Trigonal Ca2Pd3In from first principles

This crystal was built from Ca2Pd3Ga (R-3m) by replacing Ga by In.

Method
We optimised the atoms and lattice with plane-wave r2SCAN in our DFT code, keeping the symmetry. For comparison we relaxed it with the hybrid HSE06 (our DFT code), PBEsol (our DFT code) and the machine-learned potential MACE-MPA-0.

Computing times, on virtual CPUs of a shared Intel Xeon server
Method | k-points | One run
r2SCAN (our DFT code) | 9×9×9 | 93 s on 1 CPU
r2SCAN (VASP) | 9×9×9 | not given
PBEsol (our DFT code) | 9×9×9 | 57 s on 1 CPU
revTPSS (VASP) | 9×9×9 | not given
MS-B86bl (VASP) | 9×9×9 | not given
HSE06 (our DFT code) | 7×7×7 | 68 s on 6 CPUs
MACE-MPA-0 | n/a | under 1 s on 1 CPU
One run is the wall time to compute the 6-atom cell from scratch, at fixed geometry with those k-points, plus any analysis of its bands, orbitals and charges, which differs between methods.

HSE06 tends to make a metal's bands too wide and its moments too large, so a GGA is often nearer to measurement. The density of states is a broadened average over interpolated bands, and can be 20% or more from the value at the Fermi level itself.

Structure
The crystal is trigonal (R-3m). Its primitive cell in POSCAR format:
Ca2Pd3In
1.0
2.8554 1.6485 4.303
-2.8554 1.6485 4.303
0 -3.2971 4.303
Ca In Pd
2 1 3
Direct
0.3733 0.3733 0.3733
0.6267 0.6267 0.6267
0 0 0
0 0 0.5
0.5 0 0
0 0.5 0

Properties
Formation energy (eV/atom): r2SCAN gives −0.757, HSE06 gives −0.837, PBEsol gives −0.719, MACE-MPA-0 gives −0.727
Volume per atom (Å³): r2SCAN gives 20.25, HSE06 gives 20.59, PBEsol gives 19.74, MACE-MPA-0 gives 20.82
Bulk modulus (GPa): HSE06 gives 80, PBEsol gives 92, MACE-MPA-0 gives 71
Density of states at E_F (states/eV per atom): r2SCAN gives 0.43, HSE06 gives 0.38, PBEsol gives 0.43
Shear modulus (GPa): HSE06 gives 33, PBEsol gives 37, MACE-MPA-0 gives 32
Debye temperature from elasticity (K): HSE06 gives 267, PBEsol gives 281, MACE-MPA-0 gives 260
Highest phonon at Γ (cm⁻¹): r2SCAN gives 236, HSE06 gives 231, PBEsol gives 246, MACE-MPA-0 gives 217

It has no band gap in r2SCAN. It has none in HSE06 either.

Stability
At 0 K, r2SCAN finds no imaginary vibration at the zone centre.